EuRhGaAl3 (Pmma)

The starting structure is that of LaCoAl4 (Pmma), with La replaced by Eu, Co replaced by Rh, and the Al on one of its sites replaced by Ga.

VASP relaxed the atoms and the lattice in PBE+U, with PBE PAW potentials (Al, Ga_d, Rh_pv, Eu), a 520 eV cutoff, Gaussian smearing of 0.1 eV, U = 6 eV on Eu f and 4×4×3 k-points along the computed cell's own vectors. The spins are collinear and spin–orbit coupling is left out, so no moment has an orbital part. An atom's moment is the part within a sphere round it, so the atoms' moments needn't add up to the cell's. In a test, a search of spin orders like the one below ended with antiparallel spins for three in four known antiferromagnets, and with parallel ones for seven in eight ferromagnets.

Computing times, on virtual CPUs of a shared Intel Xeon server
Method | k-points | Work | Runs | Total CPU time
PBE+U (VASP) | 4×4×3 | 1 cell of 24 atoms, relaxed | 9 | 37 h
A total includes any relaxation, mostly from another method's geometry, and further runs for band edges, spin states, other properties or references, whose cells and meshes can differ.

The PBE+U formation energy is against the pure elements, each relaxed by the same method, and has no fitted corrections. In a test on known compounds, such values lay typically 0.05 eV per atom from measured enthalpies, and over 0.18 in one case of ten. It doesn't show whether the crystal is stable against other compounds.

The crystal is orthorhombic (Pmma). Its 24-atom cell in POSCAR format:
EuRhGaAl3
1.0
0 0 7.1454
7.8056 0 0
0 8.2806 0
Al Ga Rh Eu
12 4 4 4
Direct
0 0.5 0
0 0 0
0.7039 0.0694 0.25
0.2961 0.9306 0.25
0.7039 0.4306 0.25
0.2961 0.5694 0.25
0 0.5 0.5
0 0 0.5
0.7039 0.0694 0.75
0.2961 0.9306 0.75
0.7039 0.4306 0.75
0.2961 0.5694 0.75
0.9398 0.75 0.25
0.0602 0.25 0.25
0.9398 0.75 0.75
0.0602 0.25 0.75
0.1887 0.75 0
0.8113 0.25 0
0.1887 0.75 0.5
0.8113 0.25 0.5
0.6196 0.75 0
0.3804 0.25 0
0.6196 0.75 0.5
0.3804 0.25 0.5

Spin moments in μB, in the same order of atoms:
PBE+U: 0.00 0.00 0.00 0.00 0.00 0.00 0.00 0.00 0.00 0.00 0.00 0.00 0.00 0.00 0.00 0.00 −0.02 0.02 0.02 −0.02 6.71 −6.71 −6.71 6.71

Property | Method and value
Net spin moment of the 24-atom cell | PBE+U gives 0.00 μB
Formation energy | PBE+U gives −0.586 eV/atom
Volume | PBE+U gives 19.24 Å³ per atom

In PBE+U the state given has antiparallel spins that cancel, and no gap or one of under 0.1 eV. Its spins started with sizes of 7 μB on Eu. The cell was doubled to hold this order. The crystal was first relaxed from a start with parallel spins, and two other patterns of signs were then tried at that geometry. The lower lay 2 meV per atom of Eu below the first state, so it was relaxed in its turn and is the one given. The first had parallel spins, with a net moment of 28.19 μB for this cell. So small a difference leaves the true order open. The relaxation kept the symmetry of the atoms and their starting spins. Any distortions of under 0.02 Å were then averaged out.